Relaxed structures: Co3NiGe8

One point defect at a time was put into Co3NiGe8: Co-on-Ge antisite (site 1 of 4); Ge interstitial. The perfect cell has 36 atoms. Its lattice was held, and the atoms relaxed.

A neutral Co-on-Ge antisite (site 1 of 4) in Co3NiGe8 (C2), 36-atom cell, spin-polarized, relaxed in r2SCAN:
36
Lattice="5.638 0 5.628 -2.8153 5.3906 5.6243 -2.8153 -5.3906 5.6243" pbc="T T T"
Ni 0.007 -1.268 2.796
Co 0.008 1.234 2.793
Ge 1.941 0.016 3.711
Ge -1.375 -2.782 4.196
Ge -1.337 2.771 4.187
Ge -0.905 0.024 4.751
Co -2.793 -1.271 5.606
Co 2.852 -1.238 5.608
Co -2.798 1.298 5.61
Co 2.852 1.265 5.614
Ge 0.903 0.01 6.5
Ge -1.418 -2.683 7.024
Ge 1.425 -2.675 7.001
Ge 1.401 2.648 7.033
Ge -1.38 2.657 7.008
Ge 3.708 0.014 7.537
Ge -2.088 0.024 7.653
Ni -0.003 -1.259 8.434
Co -0.014 1.221 8.447
Ge 1.948 0.013 9.351
Co -3.905 0.003 9.535
Ge 1.447 -2.695 9.832
Ge -1.364 2.698 9.841
Ge 1.41 2.666 9.843
Ge -1.384 -2.715 9.858
Ge -0.965 0.008 10.344
Co -2.759 -1.278 11.309
Co -2.775 1.302 11.286
Ge -4.665 0.013 12.088
Ge 0.947 0.006 12.181
Ge 1.426 -2.715 12.625
Ge 1.392 2.696 12.64
Ge -1.939 0.018 13.172
Ni -0.041 -1.297 14.027
Co -0.041 1.263 14.016
Ge -0.85 0.007 15.944

A neutral Co-on-Ge antisite (site 1 of 4) in Co3NiGe8 (C2), 36-atom cell, spin-polarized, relaxed in PBEsol:
36
Lattice="5.622 0 5.6123 -2.8081 5.372 5.6094 -2.8081 -5.372 5.6094" pbc="T T T"
Ni 0.008 -1.259 2.787
Co 0.006 1.234 2.782
Ge 1.928 0.017 3.705
Ge -1.378 -2.815 4.175
Ge -1.337 2.812 4.16
Ge -0.908 0.027 4.738
Co -2.782 -1.265 5.59
Co 2.848 -1.233 5.591
Co -2.783 1.299 5.591
Co 2.85 1.254 5.598
Ge 0.898 0.007 6.486
Ge -1.394 -2.662 7.007
Ge 1.442 -2.665 6.983
Ge -1.352 2.636 6.988
Ge 1.417 2.634 7.017
Ge 3.7 0.012 7.516
Ge -2.15 0.021 7.701
Ni -0.011 -1.249 8.414
Co -0.026 1.21 8.428
Ge 1.939 0.011 9.325
Co -3.888 0 9.499
Ge -1.396 -2.712 9.836
Ge 1.425 -2.685 9.795
Ge -1.38 2.695 9.815
Ge 1.387 2.654 9.809
Ge -0.98 0.008 10.311
Co -2.742 -1.274 11.295
Co -2.766 1.296 11.268
Ge -4.641 0.009 12.045
Ge 0.946 0.005 12.144
Ge 1.441 -2.708 12.582
Ge 1.41 2.689 12.601
Ge -1.941 0.024 13.145
Ni -0.048 -1.287 13.976
Co -0.042 1.253 13.972
Ge -0.837 0.004 15.889

A neutral Ge interstitial in Co3NiGe8 (C2), 36-atom cell, relaxed in r2SCAN:
37
Lattice="5.638 0 5.628 -2.8153 5.3906 5.6243 -2.8153 -5.3906 5.6243" pbc="T T T"
Ge 0.007 -1.283 2.89
Co 0.006 1.097 2.924
Ge 2.075 0.115 3.828
Ge -1.377 2.698 4.212
Ge -1.509 -2.737 4.358
Ge -0.935 0.113 4.954
Co -2.797 -1.262 5.716
Co 2.881 -1.227 5.694
Co 2.806 1.358 5.707
Ni -2.816 3.654 6.17
Ge -1.85 -5.073 6.485
Ge 0.934 0.015 6.564
Ge -1.124 2.438 6.982
Ge 1.345 -2.662 7.101
Ge -1.43 -2.635 7.142
Ge 1.449 2.747 7.084
Ge -1.98 0.024 7.637
Ge 3.578 0.122 7.575
Ni -0.02 -1.246 8.502
Co 0.029 1.224 8.525
Ge 1.948 0.004 9.419
Ge -3.688 0.06 9.383
Ge 1.441 2.689 9.847
Ge -1.437 -2.678 9.929
Ge 1.403 -2.647 9.907
Ge -1.237 2.657 9.977
Ge -0.912 -0.017 10.445
Ge 1.917 -5.249 10.457
Co -2.877 -1.237 11.295
Co 2.779 1.244 11.292
Co -2.759 1.347 11.27
Ge 0.873 -0.075 12.152
Ge 1.114 2.463 12.632
Ge 1.458 -2.713 12.713
Ge -1.956 0.027 13.195
Ni 0.018 -1.25 14.106
Co -0.038 1.233 14.151

A neutral Ge interstitial in Co3NiGe8 (C2), 36-atom cell, relaxed in PBEsol:
37
Lattice="5.622 0 5.6123 -2.8081 5.372 5.6094 -2.8081 -5.372 5.6094" pbc="T T T"
Ge 0.001 -1.299 2.82
Co 0.007 1.057 2.915
Ge 2.063 0.12 3.829
Ge -1.331 2.614 4.169
Ge -1.531 -2.765 4.382
Ge -0.926 0.06 4.941
Co -2.793 -1.269 5.707
Co 2.861 -1.21 5.681
Co -2.848 1.209 5.699
Co 2.793 1.362 5.705
Ni -2.781 3.641 5.757
Ge -1.857 -5.074 6.471
Ge 0.922 0.032 6.559
Ge -1.165 2.483 6.977
Ge -1.394 -2.634 7.141
Ge 1.385 -2.649 7.089
Ge 1.453 2.749 7.087
Ge -1.968 0.026 7.626
Ge 3.55 0.119 7.566
Ni -0.015 -1.229 8.491
Co 0.005 1.224 8.511
Ge -3.671 0.043 9.366
Ge 1.935 0.018 9.415
Ge 1.359 2.644 9.814
Ge -1.446 -2.668 9.914
Ge 1.376 -2.615 9.878
Ge -1.282 2.661 9.97
Ge 1.897 -5.152 10.422
Ge -0.907 -0.019 10.438
Co -2.871 -1.235 11.277
Co -2.749 1.329 11.256
Ge 0.871 -0.062 12.162
Ge 1.205 2.534 12.628
Ge 1.47 -2.7 12.683
Ge -1.943 0.031 13.177
Ni 0.026 -1.253 14.148
Co -0.025 1.24 14.089
